Relaxed structures: W2Mo

Films of W2Mo with (001) faces were cut to different thicknesses. Each has the bulk's composition, and bare surfaces. Indices refer to the conventional cell of the ordered crystal (Cmcm). On the cubic axes of the simpler crystal in which Mo and W aren't told apart, (001) is of the type {110}. The in-plane lattice was held at the bulk's, and all atoms relaxed.

The (001) surface of W2Mo (Cmcm), 4.5 Å film, relaxed in r2SCAN (VASP):
6
Lattice="6.9031 -0.0021 0 -0.7266 3.0849 0 0 0 15.2266" pbc="T T F"
Mo 0.72 1.798 6.547
W 3.276 0.772 6.59
W 5.085 2.826 6.637
W 1.091 0.257 8.589
W 2.9 2.311 8.636
Mo 5.456 1.285 8.679

The (001) surface of W2Mo (Cmcm), 4.5 Å film, relaxed in PBEsol (GPAW):
6
Lattice="6.8575 -0.0011 0 -0.7214 3.0627 0 0 0 15.2266" pbc="T T F"
W 3.252 0.766 6.594
Mo 0.718 1.785 6.562
W 5.053 2.806 6.634
W 1.083 0.255 8.593
W 2.884 2.296 8.632
Mo 5.418 1.276 8.664

The (001) surface of W2Mo (Cmcm), 6.7 Å film, relaxed in r2SCAN (VASP):
9
Lattice="6.9031 -0.0021 0 -0.7266 3.0849 0 0 0 17.4532" pbc="T T F"
W 3.278 0.772 6.563
Mo 0.722 1.798 6.555
W 5.082 2.825 6.571
W 1.088 0.256 8.727
Mo 5.453 1.284 8.727
W 2.907 2.313 8.727
W 3.278 0.772 10.89
Mo 0.722 1.798 10.898
W 5.082 2.825 10.882

The (001) surface of W2Mo (Cmcm), 6.7 Å film, relaxed in PBEsol (GPAW):
9
Lattice="6.8575 -0.0011 0 -0.7214 3.0627 0 0 0 17.4532" pbc="T T F"
W 3.256 0.767 6.573
Mo 0.717 1.785 6.573
W 5.05 2.806 6.581
W 1.079 0.254 8.727
Mo 5.416 1.276 8.727
W 2.89 2.297 8.727
W 3.256 0.767 10.88
Mo 0.717 1.785 10.88
W 5.05 2.806 10.872

The (001) surface of W2Mo (Cmcm), 8.9 Å film, relaxed in r2SCAN (VASP):
12
Lattice="6.9031 -0.0021 0 -0.7266 3.0849 0 0 0 19.6798" pbc="T T F"
Mo 0.724 1.799 6.546
W 3.283 0.773 6.553
W 5.073 2.823 6.571
W 1.089 0.257 8.699
Mo 5.451 1.284 8.722
W 2.907 2.313 8.715
W 3.269 0.77 10.965
Mo 0.725 1.799 10.957
W 5.087 2.826 10.981
W 1.103 0.26 13.109
Mo 5.452 1.284 13.134
W 2.894 2.31 13.126

The (001) surface of W2Mo (Cmcm), 8.9 Å film, relaxed in PBEsol (GPAW):
12
Lattice="6.8575 -0.0011 0 -0.7214 3.0627 0 0 0 19.6798" pbc="T T F"
W 3.261 0.768 6.57
Mo 0.718 1.786 6.567
W 5.042 2.804 6.587
W 1.081 0.255 8.71
Mo 5.416 1.276 8.732
W 2.889 2.297 8.724
Mo 0.72 1.786 10.948
W 3.247 0.765 10.956
W 5.055 2.807 10.969
W 1.094 0.258 13.093
Mo 5.418 1.276 13.112
W 2.875 2.294 13.11

The (001) surface of W2Mo (Cmcm), 11.1 Å film, relaxed in r2SCAN (VASP):
15
Lattice="6.9031 -0.0021 0 -0.7266 3.0849 0 0 0 21.9064" pbc="T T F"
W 3.28 0.772 6.558
Mo 0.724 1.799 6.551
W 5.077 2.824 6.574
W 1.09 0.257 8.698
Mo 5.452 1.284 8.712
W 2.906 2.313 8.708
W 3.27 0.77 10.953
Mo 0.725 1.799 10.953
W 5.088 2.827 10.953
W 1.09 0.257 13.208
Mo 5.452 1.284 13.194
W 2.906 2.313 13.199
W 3.28 0.772 15.348
W 5.077 2.824 15.332
Mo 0.724 1.799 15.355

The (001) surface of W2Mo (Cmcm), 11.1 Å film, relaxed in PBEsol (GPAW):
15
Lattice="6.8575 -0.0011 0 -0.7214 3.0627 0 0 0 21.9064" pbc="T T F"
W 3.256 0.767 6.582
Mo 0.72 1.786 6.577
W 5.047 2.805 6.598
W 1.082 0.255 8.715
Mo 5.416 1.276 8.727
W 2.888 2.296 8.722
W 3.248 0.765 10.953
Mo 0.72 1.786 10.953
W 5.056 2.807 10.953
W 1.082 0.255 13.191
Mo 5.416 1.276 13.179
W 2.888 2.296 13.184
W 3.256 0.767 15.325
Mo 0.72 1.786 15.329
W 5.047 2.805 15.308
